Relaxed structures: TlCO2H

The outermost plane of O on both faces of a (001) film of TlCO2H was replaced by S or Se. The film has 30 atoms in its cell. They relaxed, at the in-plane lattice that an earlier step gave it.

A (001) film of TlCO2H, about 9 Å thick, relaxed in PBEsol:
30
Lattice="6.8389 0 0 0 7.8915 0 0 0 20.6888" pbc="T T F"
O 4.943 2.787 6.592
O 1.895 5.147 6.592
H 3.135 2.072 7.165
H 3.704 5.862 7.165
C 4.24 2.087 7.349
C 2.599 5.847 7.349
Tl 0 0.021 7.471
Tl 0 3.967 7.81
O 4.67 1.379 8.321
O 2.169 6.555 8.321
O 1.163 1.492 9.342
O 5.676 6.442 9.342
Tl 3.419 0.021 10.067
C 0.58 1.994 10.344
H 6.298 1.994 10.344
H 0.541 5.94 10.344
C 6.259 5.94 10.344
Tl 3.419 3.967 10.622
O 1.163 2.496 11.347
O 5.676 5.438 11.347
O 4.67 2.609 12.368
O 2.169 5.325 12.368
Tl 0 0.021 12.879
Tl 0 3.967 13.217
C 4.24 1.902 13.339
C 2.599 6.032 13.339
H 3.135 1.916 13.524
H 3.704 6.018 13.524
O 4.943 1.201 14.096
O 1.895 6.733 14.096

A (001) film of TlCO2H, about 9 Å thick, with S for the outermost O, relaxed in PBEsol:
30
Lattice="6.8389 0 0 0 7.8915 0 0 0 20.5023" pbc="T T F"
S 5.069 2.668 5.99
S 1.77 5.266 5.99
H 3.074 1.879 7.058
H 3.765 6.055 7.058
C 4.172 1.941 7.233
C 2.667 5.993 7.233
Tl 0 0.021 7.379
Tl 0 3.967 7.805
O 4.632 1.462 8.302
O 2.207 6.471 8.302
O 1.265 1.45 9.27
O 5.574 6.483 9.27
Tl 3.419 0.021 10.146
C 0.681 1.994 10.251
H 6.401 1.994 10.251
H 0.438 5.94 10.251
C 6.158 5.94 10.251
Tl 3.419 3.967 10.356
O 1.265 2.538 11.233
O 5.574 5.396 11.233
O 4.632 2.526 12.201
O 2.207 5.408 12.201
Tl 0 0.021 12.697
Tl 0 3.967 13.123
C 4.172 2.047 13.269
C 2.667 5.886 13.269
H 3.074 2.109 13.444
H 3.765 5.825 13.444
S 5.069 1.32 14.512
S 1.77 6.613 14.512

A (001) film of TlCO2H, about 9 Å thick, with Se for the outermost O, relaxed in PBEsol:
30
Lattice="6.8389 0 0 0 7.8915 0 0 0 20.5023" pbc="T T F"
Se 5.089 2.668 5.842
Se 1.75 5.266 5.842
H 3.021 1.822 7.028
H 3.818 6.112 7.028
C 4.116 1.897 7.219
C 2.723 6.037 7.219
Tl 0 0.021 7.379
Tl 0 3.967 7.792
O 4.58 1.46 8.291
O 2.259 6.474 8.291
O 1.283 1.428 9.282
O 5.556 6.506 9.282
Tl 3.419 0.021 10.198
C 0.699 1.994 10.251
H 6.419 1.994 10.251
Tl 3.419 3.967 10.304
H 0.42 5.94 10.251
C 6.14 5.94 10.251
O 1.283 2.56 11.221
O 5.556 5.374 11.221
O 4.58 2.528 12.211
O 2.259 5.406 12.211
Tl 0 0.021 12.711
Tl 0 3.967 13.124
C 4.116 2.091 13.283
C 2.723 5.843 13.283
H 3.021 2.166 13.474
H 3.818 5.767 13.474
Se 5.089 1.32 14.66
Se 1.75 6.614 14.66
